PbBeSTe (I-4m2)

This crystal was derived from PbCdSTe (I-4m2; itself made from PbTe by substitution) by replacing Cd by Be.

How was it computed?
Our DFT code relaxed the cell in r2SCAN, with our DFT code's soft PAW datasets, plane waves to 500 eV, Gaussian smearing of 0.1 eV. A copy was also relaxed with the hybrid HSE06 (our DFT code), PBEsol (our DFT code) and the machine-learned potential SevenNet-l3i5.

Computing times, on virtual CPUs of a shared AMD EPYC server
Method | k-points | One run
r2SCAN (our DFT code) | 9×9×9 | 2.6 min on 1 CPU
r2SCAN (VASP) | 9×9×9 | not given
PBEsol (our DFT code) | 9×9×9 | 86 s on 1 CPU
r2SCAN+rVV10 (our DFT code) | 9×9×9 | 88 s on 1 CPU
HSE06 (our DFT code) | 9×9×9 | 69 s on 16 CPUs
SevenNet-l3i5 | n/a | under 1 s on 1 CPU
One run is the wall time to compute the 8-atom cell from scratch, at fixed geometry with those k-points, plus any analysis of its bands, orbitals and charges, which differs between methods.

A machine-learned potential finds that this structure, once disturbed, distorts and gains at least 361 meV per atom. Spin-orbit coupling is left out of the properties listed below, though the crystal holds Pb and Te. The formation energy's elemental references include the S8 molecule.

Where are the atoms?
The crystal is tetragonal (I-4m2). Its primitive cell in POSCAR format:
PbBeSTe
1.0
-3.0871 3.0871 5.2876
3.0871 -3.0871 5.2876
3.0871 3.0871 -5.2876
S Be Te Pb
2 2 2 2
Direct
0.9536 0.4536 0.5
0.5464 0.0464 0.5
0.75 0.25 0.5
0.5 0.5 0
0.2842 0.2842 0
0.7158 0.7158 0
0 0 0
0.25 0.75 0.5

What does the calculation predict?
Band gap (eV): r2SCAN gives 1.00, HSE06 gives 1.24, PBEsol gives 0.52
Formation energy (eV/atom): r2SCAN gives −0.193, HSE06 gives −0.140, PBEsol gives −0.100, SevenNet-l3i5 gives −0.143
Volume per atom (Å³): r2SCAN gives 25.20, HSE06 gives 24.90, PBEsol gives 23.86, SevenNet-l3i5 gives 24.96
Harmonic-mean electron mass (m_e): PBEsol gives 0.395
Harmonic-mean hole mass (m_e): r2SCAN gives 0.50, HSE06 gives 0.43, PBEsol gives 0.35

In r2SCAN the gap is indirect; the valence edge is mainly S p and Te p.

What is known of its stability?
At 0 K, SevenNet-l3i5 finds it unstable, with imaginary vibration at the zone centre (down to 334i cm⁻¹).